Crystal record: BiPS (Pnma)

This crystal was modelled from BiAsSe (Pnma) by replacing Se by Te, then replacing As by P, then replacing Te by S.

Method
PBEsol: plane-wave DFT (VASP), gave the structure
HSE06: hybrid DFT (VASP), at the PBEsol geometry
MACE-MPA-0: machine-learned potential, relaxed for itself
r2SCAN: meta-GGA DFT (GPAW), at the PBEsol geometry

Computing times, on virtual CPUs of a shared Intel Xeon server
Method | k-points | One run
PBEsol (VASP) | 4×8×3 | not given
r2SCAN (GPAW) | 4×8×3 | 2.2 min on 6 CPUs
HSE06 (VASP) | 4×8×4 | not given
MACE-MPA-0 | n/a | under 1 s on 1 CPU
One run is the wall time to compute the 12-atom cell from scratch, at fixed geometry with those k-points, plus any analysis of its bands, orbitals and charges, which differs between methods. HSE06 (VASP) takes its exact exchange from every second k-point along each axis.

The formation energy's elemental references include orthorhombic P and the S8 molecule. HSE06 tends to make a metal's bands too wide and its moments too large, so a GGA is often nearer to measurement. The density of states is a broadened average over interpolated bands, and can be 20% or more from the value at the Fermi level itself.

Structure
The crystal is orthorhombic (Pnma). Its primitive cell in extended XYZ format, in Å:
12
Lattice="7.5588 0 0 0 3.6617 0 0 0 9.4369" pbc="T T T"
P 4.464 0.915 9.284
P 3.095 2.746 0.153
P 6.874 2.746 4.565
P 0.684 0.915 4.872
S 4.531 0.915 3.339
S 3.027 2.746 6.098
S 6.807 2.746 8.057
S 0.752 0.915 1.38
Bi 4.921 0.915 6.517
Bi 2.638 2.746 2.92
Bi 6.417 2.746 1.799
Bi 1.142 0.915 7.638

Properties
Property | Method and value
Formation energy (eV/atom) | PBEsol gives −0.122, MACE-MPA-0 gives −0.122
Volume per atom (Å³) | PBEsol gives 21.77, MACE-MPA-0 gives 24.63
Bulk modulus (GPa) | MACE-MPA-0 gives 30
Density of states within 0.4 eV of E_F (states/eV per atom) | PBEsol gives 0.14, HSE06 gives 0.06, r2SCAN gives 0.10

It has no band gap in PBEsol. It has none in HSE06 either.

Stability
At 0 K, MACE-MPA-0 finds no imaginary vibration in a supercell of 24 atoms.